Monoclinic CoBi2TiO6 from first principles

The starting structure is that of CoBi2MnO6 (C2), with Mn replaced by Ti.

VASP relaxed the atoms and the lattice in PBE+U, with PBE PAW potentials (O, Ti_pv, Co, Bi), a 520 eV cutoff, Gaussian smearing of 0.05 eV, U = 3.32 eV on Co d and 5×5×3 k-points along the computed cell's own vectors. r2SCAN was run once at that geometry, with no U, from the same starting spins. The spins are collinear and spin–orbit coupling is left out, so no moment has an orbital part. An atom's moment is the part within a sphere round it, so the atoms' moments needn't add up to the cell's. In a test, such moments on V to Ni lay typically 0.2 to 0.4 μB from measured ordered moments. In a test, a search of spin orders like the one below ended with antiparallel spins for three in four known antiferromagnets, and with parallel ones for seven in eight ferromagnets.

Computing times, on virtual CPUs of a shared Intel Xeon server
Method | k-points | Work | Runs | Total CPU time
PBE+U (VASP) | 5×5×3 | 1 cell of 20 atoms, relaxed | 5 | 2.4 h
r2SCAN (VASP) | 5×5×3 | 1 cell of 20 atoms, fixed geometry | 1 | 56 min
A total includes any relaxation, mostly from another method's geometry, and further runs for band edges, spin states, other properties or references, whose cells and meshes can differ.

The PBE+U formation energy is against the pure elements, each relaxed by the same method but with no U on Co. It includes the fitted corrections of Wang et al. (2021) that the Materials Project uses: −0.687 eV for each O and −1.638 eV for each Co. In a test on known compounds, such values lay typically 0.05 eV per atom from measured enthalpies, and over 0.18 in one case of ten. It doesn't show whether the crystal is stable against other compounds.

Net spin moment of the 20-atom cell: PBE+U gives 0.00 μB, r2SCAN gives 0.00 μB
Formation energy: PBE+U gives −2.113 eV/atom
Volume: PBE+U gives 12.75 Å³ per atom

In PBE+U the state given has antiparallel spins that cancel, and a gap at the computed k-points. Its spins started with sizes of 4 μB on Co. The crystal was first relaxed from a start with parallel spins, and one other pattern of signs was then tried at that geometry. That lay 5 meV per atom of Co below the first state, so it was relaxed in its turn and is the one given. The first had parallel spins, with a net moment of 6.00 μB for this cell. So small a difference leaves the true order open. The relaxation kept the symmetry of the atoms and their starting spins. Any distortions of under 0.02 Å were then averaged out. The crystal started in the space group C2 and ended in C2/c. That change may belong to this one state at 0 K, and need not be seen in a sample.

The crystal is monoclinic (C2/c). Its 20-atom cell in extended XYZ format, in Å:
20
Lattice="4.8846 -2.7933 -0.0181 4.8846 2.7933 -0.0181 -3.1246 0 9.3553" pbc="T T T"
O 6.017 1.585 1.246
O 4.455 1.136 5.924
O 0.628 1.585 8.073
O 6.117 -1.203 0.79
O -1.731 0.293 7.732
O 4.555 -1.663 5.467
O 1.929 -0.366 6.283
O 4.716 -0.366 3.036
O 2.19 1.136 3.395
O 2.09 -1.663 3.852
O 8.375 0.293 1.587
O 0.528 -1.203 8.53
Ti 0.099 -0.036 7.007
Ti 6.546 -0.036 2.312
Co 4.885 -2.757 -0.018
Co 3.322 -0.109 4.66
Bi 3.471 -0.248 8.152
Bi 3.173 -0.248 1.167
Bi 0.149 0.175 3.492
Bi 6.495 0.175 5.827

Spin moments in μB, in the same order of atoms:
PBE+U: 0.03 −0.03 0.03 0.02 0.03 −0.02 −0.03 −0.03 −0.03 −0.02 0.03 0.02 0.00 0.00 2.71 −2.71 0.00 0.00 0.00 0.00
r2SCAN: 0.04 −0.04 0.04 0.03 0.03 −0.03 −0.03 −0.03 −0.04 −0.03 0.03 0.03 0.00 0.00 2.67 −2.67 0.00 0.00 0.00 0.00